Relaxed structures: Mg2PtPd

In Mg2PtPd, every Mg atom was replaced by Al or Ag. Each began in the structure of Mg2PtPd, and the atoms and the lattice relaxed within its symmetry.

Mg2PtPd (P4/mmm), relaxed in r2SCAN (VASP):
{"group": "P4/mmm", "cell": {"a": 3.008, "c": 6.854}, "sites": [["Mg", "2g", 0, 0, 0.2515], ["Pd", "1c", 0.5, 0.5, 0], ["Pt", "1d", 0.5, 0.5, 0.5]]}

Mg2PtPd (P4/mmm), relaxed in r2SCAN+rVV10 (VASP):
{"group": "P4/mmm", "cell": {"a": 3.001, "c": 6.83}, "sites": [["Mg", "2g", 0, 0, 0.2512], ["Pd", "1c", 0.5, 0.5, 0], ["Pt", "1d", 0.5, 0.5, 0.5]]}

Mg2PtPd (P4/mmm), relaxed in MS1 (VASP):
{"group": "P4/mmm", "cell": {"a": 2.99, "c": 6.901}, "sites": [["Mg", "2g", 0, 0, 0.2514], ["Pd", "1c", 0.5, 0.5, 0], ["Pt", "1d", 0.5, 0.5, 0.5]]}

Al2PtPd (P4/mmm), relaxed in r2SCAN (VASP):
{"group": "P4/mmm", "cell": {"a": 3.071, "c": 6.07}, "sites": [["Al", "2g", 0, 0, 0.2501], ["Pd", "1c", 0.5, 0.5, 0], ["Pt", "1d", 0.5, 0.5, 0.5]]}

Al2PtPd (P4/mmm), relaxed in r2SCAN+rVV10 (VASP):
{"group": "P4/mmm", "cell": {"a": 3.064, "c": 6.059}, "sites": [["Al", "2g", 0, 0, 0.2499], ["Pd", "1c", 0.5, 0.5, 0], ["Pt", "1d", 0.5, 0.5, 0.5]]}

Al2PtPd (P4/mmm), relaxed in MS1 (VASP):
{"group": "P4/mmm", "cell": {"a": 3.057, "c": 6.069}, "sites": [["Al", "2g", 0, 0, 0.2501], ["Pd", "1c", 0.5, 0.5, 0], ["Pt", "1d", 0.5, 0.5, 0.5]]}

Ag2PtPd (P4/mmm), relaxed in PBEsol (VASP):
{"group": "P4/mmm", "cell": {"a": 2.763, "c": 8.169}, "sites": [["Ag", "2g", 0, 0, 0.2481], ["Pd", "1c", 0.5, 0.5, 0], ["Pt", "1d", 0.5, 0.5, 0.5]]}

Ag2PtPd (P4/mmm), relaxed in r2SCAN+rVV10 (VASP):
{"group": "P4/mmm", "cell": {"a": 2.782, "c": 8.225}, "sites": [["Ag", "2g", 0, 0, 0.2481], ["Pd", "1c", 0.5, 0.5, 0], ["Pt", "1d", 0.5, 0.5, 0.5]]}

Ag2PtPd (P4/mmm), relaxed in MS1 (VASP):
{"group": "P4/mmm", "cell": {"a": 2.763, "c": 8.244}, "sites": [["Ag", "2g", 0, 0, 0.2494], ["Pd", "1c", 0.5, 0.5, 0], ["Pt", "1d", 0.5, 0.5, 0.5]]}

Al2PtPd (P4/mmm), held on the lattice of Mg2PtPd, relaxed in r2SCAN (VASP):
{"group": "P4/mmm", "cell": {"a": 3.008, "c": 6.854}, "sites": [["Al", "2g", 0, 0, 0.2529], ["Pd", "1c", 0.5, 0.5, 0], ["Pt", "1d", 0.5, 0.5, 0.5]]}

Al2PtPd (P4/mmm), held on the lattice of Mg2PtPd, relaxed in r2SCAN+rVV10 (VASP):
{"group": "P4/mmm", "cell": {"a": 3.001, "c": 6.829}, "sites": [["Al", "2g", 0, 0, 0.2524], ["Pd", "1c", 0.5, 0.5, 0], ["Pt", "1d", 0.5, 0.5, 0.5]]}

Al2PtPd (P4/mmm), held on the lattice of Mg2PtPd, relaxed in MS1 (VASP):
{"group": "P4/mmm", "cell": {"a": 2.989, "c": 6.902}, "sites": [["Al", "2g", 0, 0, 0.2528], ["Pd", "1c", 0.5, 0.5, 0], ["Pt", "1d", 0.5, 0.5, 0.5]]}
